Relaxed structures: GaAl3N4

One point defect at a time was put into GaAl3N4: N vacancy; Al vacancy; Ga vacancy. The perfect cell has 32 atoms. Its lattice was held, and the atoms relaxed.

A neutral Ga vacancy in GaAl3N4 (P-43m), 32-atom cell, spin-polarized, relaxed in PBEsol (Quantum ESPRESSO):
{"group": "I-43m", "cell": {"a": 8.818}, "sites": [["Al", "24g", 0.003, 0.25, 0.25], ["Ga", "6b", 0, 0, 0.5], ["N", "8c", 0.1383, 0.1383, 0.8617], ["N", "24g", 0.1265, 0.3722, 0.6278]]}
